Relaxed structures: BaCaMg4As4

Biaxial strain was applied to BaCaMg4As4 in the (001) plane. Positive strain is tensile. Indices refer to the conventional cell of the ordered crystal (P2/m). On the hexagonal axes of the simpler crystal in which Ca and Ba aren't told apart, (001) is of the type {10-10}. The atoms and the rest of the lattice relaxed, so that the only stress is the imposed one.

BaCaMg4As4 (P2/m), relaxed in LAK (VASP):
{"group": "P2/m", "cell": {"a": 7.518, "b": 4.442, "c": 7.703, "beta": 90.32}, "sites": [["As", "2m", 0.2558, 0, 0.6564], ["As", "2n", 0.2751, 0.5, 0.173], ["Ba", "1a", 0, 0, 0], ["Ca", "1f", 0, 0.5, 0.5], ["Mg", "2m", 0.3798, 0, 0.3348], ["Mg", "2n", 0.3683, 0.5, 0.8293]]}

BaCaMg4As4 (P2/m), -0.8% biaxial strain in the (001) plane, relaxed in PBEsol (VASP):
{"group": "P2/m", "cell": {"a": 7.319, "b": 4.369, "c": 7.666, "beta": 90.17}, "sites": [["As", "2m", 0.25, 0, 0.6575], ["As", "2n", 0.2678, 0.5, 0.1726], ["Ba", "1a", 0, 0, 0], ["Ca", "1f", 0, 0.5, 0.5], ["Mg", "2m", 0.3763, 0, 0.3359], ["Mg", "2n", 0.3659, 0.5, 0.8305]]}

BaCaMg4As4 (P2/m), -1.6% biaxial strain in the (001) plane, relaxed in PBEsol (VASP):
{"group": "P2/m", "cell": {"a": 7.26, "b": 4.334, "c": 7.704, "beta": 90.05}, "sites": [["As", "2m", 0.2489, 0, 0.6575], ["As", "2n", 0.2673, 0.5, 0.1727], ["Ba", "1a", 0, 0, 0], ["Ca", "1f", 0, 0.5, 0.5], ["Mg", "2m", 0.3758, 0, 0.337], ["Mg", "2n", 0.3655, 0.5, 0.8312]]}

BaCaMg4As4 (P2/m), -2.4% biaxial strain in the (001) plane, relaxed in PBEsol (VASP):
{"group": "P2/m", "cell": {"a": 7.201, "b": 4.299, "c": 7.743, "beta": 90.07}, "sites": [["As", "2m", 0.2479, 0, 0.3425], ["As", "2n", 0.2666, 0.5, 0.8272], ["Ba", "1a", 0, 0, 0], ["Ca", "1f", 0, 0.5, 0.5], ["Mg", "2m", 0.3752, 0, 0.6618], ["Mg", "2n", 0.3651, 0.5, 0.1681]]}

BaCaMg4As4 (P2/m), -2.4% biaxial strain in the (001) plane, relaxed in LAK (VASP):
{"group": "P2/m", "cell": {"a": 7.338, "b": 4.336, "c": 7.804, "beta": 90.04}, "sites": [["As", "2m", 0.253, 0, 0.6562], ["As", "2n", 0.2736, 0.5, 0.1732], ["Ba", "1a", 0, 0, 0], ["Ca", "1f", 0, 0.5, 0.5], ["Mg", "2m", 0.3783, 0, 0.3378], ["Mg", "2n", 0.367, 0.5, 0.8308]]}

BaCaMg4As4 (P2/m), -2.4% biaxial strain in the (001) plane, other dimensions held, relaxed in PBEsol (VASP):
{"group": "P2/m", "cell": {"a": 7.201, "b": 4.299, "c": 7.629, "beta": 90.26}, "sites": [["As", "2m", 0.2477, 0, 0.6572], ["As", "2n", 0.2667, 0.5, 0.173], ["Ba", "1a", 0, 0, 0], ["Ca", "1f", 0, 0.5, 0.5], ["Mg", "2m", 0.3763, 0, 0.337], ["Mg", "2n", 0.3649, 0.5, 0.8315]]}
